Relaxed structures: La12AgAl3

In La12AgAl3, one Al atom in 6 (site 2 of 2) was replaced by Ga, Ge or Cd. All runs used one cell of 32 atoms, in which the atoms and the lattice relaxed.

La12AgAl3 (P4/mmm), relaxed in HSE06:
{"group": "P4/mmm", "cell": {"a": 5.011, "c": 20.108}, "sites": [["Ag", "1c", 0.5, 0.5, 0], ["Al", "1d", 0.5, 0.5, 0.5], ["Al", "2h", 0.5, 0.5, 0.249], ["La", "1a", 0, 0, 0], ["La", "1b", 0, 0, 0.5], ["La", "2g", 0, 0, 0.2505], ["La", "4i", 0, 0.5, 0.1285], ["La", "4i", 0, 0.5, 0.3753]]}

Ga substituting for Al (site 2 of 2) in La12AgAl3 (P4/mmm), 1 in 6, relaxed in r2SCAN:
{"group": "I4mm", "cell": {"a": 7.026, "c": 40.019}, "sites": [["Ag", "2a", 0, 0, 0.0002], ["Ag", "2a", 0, 0, 0.5004], ["Al", "2a", 0, 0, 0.2498], ["Al", "2a", 0, 0, 0.3757], ["Al", "2a", 0, 0, 0.6243], ["Al", "2a", 0, 0, 0.7495], ["Al", "2a", 0, 0, 0.8757], ["Ga", "2a", 0, 0, 0.124], ["La", "4b", 0, 0.5, 0.0003], ["La", "4b", 0, 0.5, 0.1252], ["La", "4b", 0, 0.5, 0.2498], ["La", "4b", 0, 0.5, 0.3747], ["La", "8c", 0.2493, 0.2493, 0.0642], ["La", "8c", 0.2497, 0.2497, 0.1873], ["La", "8c", 0.25, 0.25, 0.4362], ["La", "8c", 0.25, 0.25, 0.3123]]}

Ga substituting for Al (site 2 of 2) in La12AgAl3 (P4/mmm), 1 in 6, relaxed in PBEsol:
{"group": "I4mm", "cell": {"a": 6.881, "c": 39.249}, "sites": [["Ag", "2a", 0, 0, 0.0002], ["Ag", "2a", 0, 0, 0.5004], ["Al", "2a", 0, 0, 0.2498], ["Al", "2a", 0, 0, 0.3757], ["Al", "2a", 0, 0, 0.6243], ["Al", "2a", 0, 0, 0.7495], ["Al", "2a", 0, 0, 0.8757], ["Ga", "2a", 0, 0, 0.124], ["La", "4b", 0, 0.5, 0.0003], ["La", "4b", 0, 0.5, 0.1255], ["La", "4b", 0, 0.5, 0.2498], ["La", "4b", 0, 0.5, 0.3746], ["La", "8c", 0.2489, 0.2489, 0.0641], ["La", "8c", 0.2492, 0.2492, 0.1872], ["La", "8c", 0.25, 0.25, 0.4365], ["La", "8c", 0.25, 0.25, 0.3123]]}

Ga substituting for Al (site 2 of 2) in La12AgAl3 (P4/mmm), 1 in 6, relaxed in HSE06:
{"group": "I4mm", "cell": {"a": 7.076, "c": 40.217}, "sites": [["Ag", "2a", 0, 0, 0.0002], ["Ag", "2a", 0, 0, 0.5003], ["Al", "2a", 0, 0, 0.2498], ["Al", "2a", 0, 0, 0.3755], ["Al", "2a", 0, 0, 0.6245], ["Al", "2a", 0, 0, 0.7496], ["Al", "2a", 0, 0, 0.8755], ["Ga", "2a", 0, 0, 0.1242], ["La", "4b", 0, 0.5, 0.0002], ["La", "4b", 0, 0.5, 0.1253], ["La", "4b", 0, 0.5, 0.2499], ["La", "4b", 0, 0.5, 0.3747], ["La", "8c", 0.2494, 0.2494, 0.0646], ["La", "8c", 0.2499, 0.2499, 0.4358], ["La", "8c", 0.2499, 0.2499, 0.6874], ["La", "8c", 0.25, 0.25, 0.3122]]}

Ge substituting for Al (site 2 of 2) in La12AgAl3 (P4/mmm), 1 in 6, relaxed in r2SCAN:
{"group": "I4mm", "cell": {"a": 7.026, "c": 39.871}, "sites": [["Ag", "2a", 0, 0, 0.0008], ["Ag", "2a", 0, 0, 0.5005], ["Al", "2a", 0, 0, 0.2495], ["Al", "2a", 0, 0, 0.3758], ["Al", "2a", 0, 0, 0.6242], ["Al", "2a", 0, 0, 0.749], ["Al", "2a", 0, 0, 0.8758], ["Ge", "2a", 0, 0, 0.1243], ["La", "4b", 0, 0.5, 0.0008], ["La", "4b", 0, 0.5, 0.1244], ["La", "4b", 0, 0.5, 0.2502], ["La", "4b", 0, 0.5, 0.3746], ["La", "8c", 0.2475, 0.2475, 0.0647], ["La", "8c", 0.2476, 0.2476, 0.1867], ["La", "8c", 0.2496, 0.2496, 0.3121], ["La", "8c", 0.2498, 0.2498, 0.9365]]}

Ge substituting for Al (site 2 of 2) in La12AgAl3 (P4/mmm), 1 in 6, relaxed in PBEsol:
{"group": "I4mm", "cell": {"a": 6.875, "c": 39.19}, "sites": [["Ag", "2a", 0, 0, 0.0007], ["Ag", "2a", 0, 0, 0.5006], ["Al", "2a", 0, 0, 0.2495], ["Al", "2a", 0, 0, 0.3758], ["Al", "2a", 0, 0, 0.6242], ["Al", "2a", 0, 0, 0.7494], ["Al", "2a", 0, 0, 0.8757], ["Ge", "2a", 0, 0, 0.1242], ["La", "4b", 0, 0.5, 0.0004], ["La", "4b", 0, 0.5, 0.1252], ["La", "4b", 0, 0.5, 0.2496], ["La", "4b", 0, 0.5, 0.3745], ["La", "8c", 0.2468, 0.2468, 0.1867], ["La", "8c", 0.247, 0.247, 0.0646], ["La", "8c", 0.2495, 0.2495, 0.9367], ["La", "8c", 0.2497, 0.2497, 0.3121]]}

Ge substituting for Al (site 2 of 2) in La12AgAl3 (P4/mmm), 1 in 6, relaxed in HSE06:
{"group": "I4mm", "cell": {"a": 7.079, "c": 39.983}, "sites": [["Ag", "2a", 0, 0, 0.001], ["Ag", "2a", 0, 0, 0.5004], ["Al", "2a", 0, 0, 0.2495], ["Al", "2a", 0, 0, 0.3756], ["Al", "2a", 0, 0, 0.6246], ["Al", "2a", 0, 0, 0.7487], ["Al", "2a", 0, 0, 0.8757], ["Ge", "2a", 0, 0, 0.1246], ["La", "4b", 0, 0.5, 0.0009], ["La", "4b", 0, 0.5, 0.1241], ["La", "4b", 0, 0.5, 0.2505], ["La", "4b", 0, 0.5, 0.3745], ["La", "8c", 0.2474, 0.2474, 0.0651], ["La", "8c", 0.2479, 0.2479, 0.1867], ["La", "8c", 0.2495, 0.2495, 0.3121], ["La", "8c", 0.2498, 0.2498, 0.9362]]}

Cd substituting for Al (site 2 of 2) in La12AgAl3 (P4/mmm), 1 in 6, relaxed in r2SCAN:
{"group": "I4mm", "cell": {"a": 7.056, "c": 40.09}, "sites": [["Ag", "2a", 0, 0, 0.4999], ["Ag", "2a", 0, 0, 0.9996], ["Al", "2a", 0, 0, 0.2506], ["Al", "2a", 0, 0, 0.3756], ["Al", "2a", 0, 0, 0.6242], ["Al", "2a", 0, 0, 0.7498], ["Al", "2a", 0, 0, 0.8758], ["Cd", "2a", 0, 0, 0.1245], ["La", "4b", 0, 0.5, 0.1249], ["La", "4b", 0, 0.5, 0.2506], ["La", "4b", 0, 0.5, 0.3749], ["La", "4b", 0, 0.5, 0.4998], ["La", "8c", 0.2459, 0.2459, 0.5627], ["La", "8c", 0.2461, 0.2461, 0.6885], ["La", "8c", 0.2496, 0.2496, 0.436], ["La", "8c", 0.2496, 0.2496, 0.8127]]}

Cd substituting for Al (site 2 of 2) in La12AgAl3 (P4/mmm), 1 in 6, relaxed in PBEsol:
{"group": "I4mm", "cell": {"a": 6.909, "c": 39.312}, "sites": [["Ag", "2a", 0, 0, 0.4998], ["Ag", "2a", 0, 0, 0.9998], ["Al", "2a", 0, 0, 0.2505], ["Al", "2a", 0, 0, 0.3756], ["Al", "2a", 0, 0, 0.6241], ["Al", "2a", 0, 0, 0.7498], ["Al", "2a", 0, 0, 0.8758], ["Cd", "2a", 0, 0, 0.1245], ["La", "4b", 0, 0.5, 0.1252], ["La", "4b", 0, 0.5, 0.2506], ["La", "4b", 0, 0.5, 0.3747], ["La", "4b", 0, 0.5, 0.4996], ["La", "8c", 0.2466, 0.2466, 0.5626], ["La", "8c", 0.2468, 0.2468, 0.6884], ["La", "8c", 0.2496, 0.2496, 0.4362], ["La", "8c", 0.2496, 0.2496, 0.8127]]}
